Relaxed structures: BaSi2

In BaSi2, every Ba atom was replaced by Ca or Sr. Each began in the structure of BaSi2, and the atoms and the lattice relaxed within its symmetry.

CaSi2 (P6/mmm), held on the lattice of BaSi2, relaxed in PBEsol (VASP):
{"group": "P6/mmm", "cell": {"a": 4.102, "c": 5.014}, "sites": [["Ca", "1a", 0, 0, 0], ["Si", "2d", "1/3", "2/3", 0.5]]}
